Relaxed structures: FeCo2Ni

The amount of Cr in FeCo2Ni was varied, by putting it in place of one Fe atom (next to 9 Fe and 3 Ni) in cells of 36 and 24 atoms. In each cell the atoms and the lattice relaxed.

FeCo2Ni (P3m1), spin-polarized, relaxed in r2SCAN:
{"group": "P3m1", "cell": {"a": 2.48, "c": 24.597}, "sites": [["Co", "1a", 0, 0, 0.4571], ["Co", "1a", 0, 0, 0.9594], ["Co", "1c", "2/3", "1/3", 0.2123], ["Co", "1c", "2/3", "1/3", 0.3755], ["Co", "1c", "2/3", "1/3", 0.5377], ["Co", "1c", "2/3", "1/3", 0.8797], ["Fe", "1a", 0, 0, 0.1257], ["Fe", "1a", 0, 0, 0.7927], ["Fe", "1c", "2/3", "1/3", 0.7039], ["Ni", "1a", 0, 0, 0.2939], ["Ni", "1a", 0, 0, 0.62], ["Ni", "1c", "2/3", "1/3", 0.0421]]}

Cr substituting for Fe (next to 9 Fe and 3 Ni) in FeCo2Ni (P3m1), 11.1% Cr, spin-polarized, relaxed in r2SCAN (doubtful):
{"group": "P31m", "cell": {"a": 4.306, "c": 24.583}, "sites": [["Co", "1a", 0, 0, 0.2122], ["Co", "1a", 0, 0, 0.3755], ["Co", "1a", 0, 0, 0.5373], ["Co", "1a", 0, 0, 0.8793], ["Co", "2b", "1/3", "2/3", 0.2122], ["Co", "2b", "1/3", "2/3", 0.3755], ["Co", "2b", "1/3", "2/3", 0.5385], ["Co", "2b", "1/3", "2/3", 0.88], ["Co", "3c", 0, 0.3328, 0.9593], ["Co", "3c", 0, 0.3335, 0.4569], ["Cr", "1a", 0, 0, 0.7031], ["Fe", "2b", "1/3", "2/3", 0.7041], ["Fe", "3c", 0, 0.3335, 0.1255], ["Fe", "3c", 0, 0.3364, 0.793], ["Ni", "1a", 0, 0, 0.0422], ["Ni", "2b", "1/3", "2/3", 0.042], ["Ni", "3c", 0, 0.3333, 0.2938], ["Ni", "3c", 0, 0.3349, 0.6202]]}

Cr substituting for Fe (next to 9 Fe and 3 Ni) in FeCo2Ni (P3m1), 11.1% Cr, spin-polarized, relaxed in PBEsol:
{"group": "P31m", "cell": {"a": 4.25, "c": 23.91}, "sites": [["Co", "1a", 0, 0, 0.2098], ["Co", "1a", 0, 0, 0.377], ["Co", "1a", 0, 0, 0.5427], ["Co", "1a", 0, 0, 0.8726], ["Co", "2b", "1/3", "2/3", 0.2098], ["Co", "2b", "1/3", "2/3", 0.377], ["Co", "2b", "1/3", "2/3", 0.5424], ["Co", "2b", "1/3", "2/3", 0.8733], ["Co", "3c", 0, 0.333, 0.9547], ["Co", "3c", 0, 0.3333, 0.4598], ["Cr", "1a", 0, 0, 0.7115], ["Fe", "2b", "1/3", "2/3", 0.7109], ["Fe", "3c", 0, 0.3333, 0.1237], ["Fe", "3c", 0, 0.3352, 0.7896], ["Ni", "1a", 0, 0, 0.0387], ["Ni", "2b", "1/3", "2/3", 0.0388], ["Ni", "3c", 0, 0.3333, 0.2933], ["Ni", "3c", 0, 0.3349, 0.6267]]}

Cr substituting for Fe (next to 9 Fe and 3 Ni) in FeCo2Ni (P3m1), 16.7% Cr, spin-polarized, relaxed in r2SCAN:
24
Lattice="2.4781 0 0 -1.239 2.1461 0 0 0 49.2345" pbc="T T T"
Ni 0 1.431 1.04
Fe 1.239 0.715 3.098
Co 0 1.431 5.23
Ni 1.239 0.715 7.24
Co 0 1.431 9.25
Co 1.239 0.715 11.259
Co 0 1.431 13.25
Ni 1.239 0.715 15.283
Cr 0 1.431 17.311
Fe 1.239 0.715 19.512
Co 0 1.431 21.651
Co 1.239 0.715 23.608
Ni 0 1.431 25.647
Fe 1.239 0.715 27.704
Co 0 1.431 29.838
Ni 1.239 0.715 31.849
Co 0 1.431 33.856
Co 1.239 0.715 35.867
Co 0 1.431 37.853
Ni 1.239 0.715 39.879
Fe 0 1.431 41.945
Fe 1.239 0.715 44.132
Co 0 1.431 46.275
Co 1.239 0.715 48.236

Cr substituting for Fe (next to 9 Fe and 3 Ni) in FeCo2Ni (P3m1), 16.7% Cr, spin-polarized, relaxed in PBEsol (doubtful):
24
Lattice="2.4543 0 0 -1.2272 2.1255 0 0 0 47.8448" pbc="T T T"
Ni 0 1.417 0.896
Fe 1.227 0.709 2.927
Co 0 1.417 4.986
Ni 1.227 0.709 6.982
Co 0 1.417 8.981
Co 1.227 0.709 10.964
Co 0 1.417 12.934
Ni 1.227 0.709 14.958
Cr 0 1.417 16.991
Fe 1.227 0.709 18.921
Co 0 1.417 20.922
Co 1.227 0.709 22.876
Ni 0 1.417 24.885
Fe 1.227 0.709 26.917
Co 0 1.417 28.977
Ni 1.227 0.709 30.974
Co 0 1.417 32.974
Co 1.227 0.709 34.953
Co 0 1.417 36.931
Ni 1.227 0.709 38.934
Fe 0 1.417 40.937
Fe 1.227 0.709 42.8
Co 0 1.417 44.781
Co 1.227 0.709 46.736
